Relaxed structures: TiPtSn

In TiPtSn, one Ti atom in 8 was replaced by Sc, La or Hf. All runs used one cell of 24 atoms, in which the atoms and the lattice relaxed.

Sc substituting for Ti in TiPtSn (F-43m), 1 in 8, spin-polarized, relaxed in PBEsol (VASP):
{"group": "F-43m", "cell": {"a": 12.354}, "sites": [["Pt", "16e", 0.1249, 0.1249, 0.6249], ["Pt", "16e", 0.1274, 0.1274, 0.1274], ["Sc", "4a", 0, 0, 0], ["Sn", "4c", 0.25, 0.25, 0.25], ["Sn", "4d", 0.25, 0.25, 0.75], ["Sn", "24f", 0, 0, 0.2506], ["Ti", "4b", 0, 0, 0.5], ["Ti", "24g", 0.0001, 0.25, 0.75]]}

La substituting for Ti in TiPtSn (F-43m), 1 in 8, spin-polarized, relaxed in PBEsol (VASP):
{"group": "F-43m", "cell": {"a": 12.474}, "sites": [["La", "4a", 0, 0, 0], ["Pt", "16e", 0.1258, 0.1258, 0.6258], ["Pt", "16e", 0.1306, 0.1306, 0.1306], ["Sn", "4c", 0.25, 0.25, 0.25], ["Sn", "4d", 0.25, 0.25, 0.75], ["Sn", "24f", 0, 0, 0.2568], ["Ti", "4b", 0, 0, 0.5], ["Ti", "24g", 0.0008, 0.25, 0.75]]}

Hf substituting for Ti in TiPtSn (F-43m), 1 in 8, relaxed in PBEsol (VASP):
{"group": "F-43m", "cell": {"a": 12.349}, "sites": [["Hf", "4a", 0, 0, 0], ["Pt", "16e", 0.1252, 0.1252, 0.6252], ["Pt", "16e", 0.126, 0.126, 0.126], ["Sn", "4c", 0.25, 0.25, 0.25], ["Sn", "4d", 0.25, 0.25, 0.75], ["Sn", "24f", 0, 0, 0.2519], ["Ti", "4b", 0, 0, 0.5], ["Ti", "24g", 0.0002, 0.25, 0.25]]}
